Relaxed structures: In2F3

Films of In2F3 were cut with (010) or (110) faces. Each has the bulk's composition, and bare surfaces. The in-plane lattice was held at the bulk's, and all atoms relaxed.

The (010) surface of In2F3 (C2/m), 8.6 Å film, relaxed in HSE06 (VASP):
40
Lattice="14.4638 0.1267 0 -0.0475 6.0038 0 0 0 19.4411" pbc="T T F"
In 11.42 0.273 5.961
In 2.996 5.858 5.961
F 6.056 0.396 6.373
F 9.838 2.012 6.364
F 4.578 4.118 6.364
F 8.361 5.734 6.373
F 13.202 1.57 6.479
F 1.214 4.56 6.479
In 7.746 1.756 6.691
In 6.671 4.375 6.691
In 13.899 1.399 8.489
F 1.192 2.656 8.528
F 13.224 3.474 8.528
In 0.517 4.732 8.489
In 3.688 2.855 8.562
In 10.728 3.275 8.562
F 11.697 1.151 8.684
F 7.99 1.509 8.743
F 6.427 4.621 8.743
F 2.719 4.98 8.684
F 13.682 1.683 10.698
F 0.734 4.448 10.698
F 9.975 2.041 10.757
F 4.442 4.089 10.757
In 3.52 0.21 10.879
F 6.016 0.409 10.913
F 8.401 5.721 10.913
In 10.897 5.92 10.879
In 7.773 1.793 10.952
In 6.644 4.337 10.952
In 13.926 1.436 12.75
In 0.49 4.694 12.75
F 8.47 1.621 12.962
F 5.946 4.509 12.962
F 11.834 1.179 13.077
F 1.152 2.669 13.068
F 13.264 3.461 13.068
F 2.583 4.951 13.077
In 10.252 2.919 13.48
In 4.165 3.211 13.48

The (110) surface of In2F3 (C2/m), 8.2 Å film, relaxed in HSE06 (VASP):
20
Lattice="6.0037 -0.0517 0 -2.9429 7.5725 0 0 0 20.6678" pbc="T T F"
F 1.587 7.023 6.575
In 2.898 5.107 6.73
F 1.142 3.841 7.593
F 3.251 2.177 7.656
In 4.659 0.658 8.283
In 1.256 1.785 8.321
F 2.598 0.003 8.692
F 1.996 6.212 9.108
In -0.189 5.192 9.272
F 1.539 2.541 10.266
F 4.433 1.215 10.402
In 3.218 6.137 11.395
F 1.033 5.116 11.559
F 3.374 3.753 11.976
In 4.716 1.971 12.347
In 1.313 3.098 12.385
F 2.72 1.579 13.012
F 1.887 7.487 13.075
In 0.131 6.221 13.938
F 1.441 4.305 14.093

The (110) surface of In2F3 (C2/m), 8.2 Å film, relaxed in PBEsol (GPAW):
20
Lattice="5.899 -0.0004 0 -2.8302 7.4038 0 0 0 20.6678" pbc="T T F"
F 1.705 6.88 6.575
In 3.006 5.001 6.954
F 1.097 3.812 7.561
F 3.219 2.198 7.694
In 4.594 0.647 8.298
In 1.227 1.784 8.334
F -0.285 7.375 8.654
F 2.048 6.023 9.108
In -0.181 5.049 9.285
F 1.566 2.603 10.241
F 4.333 1.132 10.426
In 3.25 6.09 11.383
F 1.02 5.116 11.56
F 3.354 3.763 12.013
In 4.672 1.95 12.334
In 1.304 3.087 12.37
F 2.68 1.537 12.974
F 1.972 7.326 13.107
In 0.063 6.137 13.714
F 1.364 4.258 14.093

The (110) surface of In2F3 (C2/m), 8.2 Å film, relaxed in r2SCAN (VASP):
20
Lattice="5.997 -0.0276 0 -2.9113 7.3363 0 0 0 20.6678" pbc="T T F"
F 1.558 6.758 6.605
In 2.974 4.936 6.855
F 1.134 3.746 7.561
F 3.241 2.132 7.68
In 4.65 0.624 8.303
In 1.245 1.706 8.329
F -0.317 7.284 8.729
F 2.025 5.929 9.113
In -0.188 4.957 9.304
F 1.583 2.518 10.247
F 4.396 1.149 10.421
In 3.256 6.046 11.364
F 1.043 5.074 11.554
F 3.385 3.719 11.939
In 4.734 1.96 12.339
In 1.33 3.043 12.364
F 2.738 1.535 12.988
F 1.934 7.257 13.107
In 0.095 6.067 13.813
F 1.51 4.245 14.063
